Crystal record: Ti2CoAl8 (P4/mmm)

Ti2CoAl8 was modelled from Zr2CoAl8 (P4/mmm) by replacing Zr by Ti.

We optimised the atoms and lattice with plane-wave r2SCAN in our DFT code, keeping the symmetry. For comparison we relaxed it with PBEsol (our DFT code).

Computing times, on virtual CPUs of a shared AMD EPYC server
Method | k-points | One run
r2SCAN (our DFT code) | 8×8×3 | 26 s on 1 CPU
PBEsol (our DFT code) | 8×8×3 | 18 s on 1 CPU
OFR2 (VASP) | 8×8×3 | not given
SCAN (VASP) | 8×8×3 | not given
HSE06 (our DFT code) | 8×8×3 | 51 s on 4 CPUs
HISS+SOC (our DFT code) | 8×8×3 | 3 min on 12 CPUs
PBEsol+DMFT (w2dynamics) | 8×8×4 | not given
One run is the wall time to compute the 11-atom cell from scratch, at fixed geometry with those k-points, plus any analysis of its bands, orbitals and charges, which differs between methods. DMFT's k-points and times are for primitive cells, which can have fewer atoms, and one run covers its bands and all the iterations of its loop.

The properties listed below are for a state with no moment on Co. The resistivity is only the part that phonons cause in a perfect, ordered crystal, by the Boltzmann equation with harmonic phonons and no thermal expansion. In tests, half of 74 compounds measured 1.1 to 2 times r2SCAN's value, or 1.2 to 2.1 times PBEsol's, in part from their defects. A quarter measured more, carbides often several times as much, and a few about a third less than was computed. The mean over directions is the inverse of the mean conductivity, and is near a polycrystal's value.

data_Ti2CoAl8
_symmetry_space_group_name_H-M 'P4/mmm'
_symmetry_Int_Tables_number 123
_cell_length_a 4.007
_cell_length_b 4.007
_cell_length_c 10.432
_cell_angle_alpha 90
_cell_angle_beta 90
_cell_angle_gamma 90
loop_
_atom_site_label
_atom_site_fract_x
_atom_site_fract_y
_atom_site_fract_z
Al1 0 0.5 0.5
Al2 0.5 0.5 0.3114
Al3 0 0.5 0.1247
Co1 0 0 0
Ti1 0 0 0.3125

Property | r2SCAN | PBEsol
Formation energy (eV/atom) | −0.427 | −0.416
Volume per atom (Å³) | 15.23 | 15.14
Resistivity from phonons at 300 K (mean over directions), in μΩ cm | 18.1 | 18.2
Bulk modulus (GPa) | n/a | 117

It has no band gap in r2SCAN, and the states at the Fermi level are mainly Ti d and Al p. It has none in HSE06 or HISS+SOC either. The force field EAM disagrees on the volume per atom, giving 17.14 Å³. Dynamical mean-field theory (PBEsol+DMFT in w2dynamics; U = 7.3 eV and J = 0.88 eV on Co d; U = 3.7 eV and J = 0.57 eV on Ti d) describes the paramagnet at 600 K. Such results depend on U and J. The paramagnet is a Fermi liquid. It has a mass enhancement of 1.1 and no large unscreened d moment.

At 0 K, r2SCAN finds no imaginary vibration in a supercell of 198 atoms.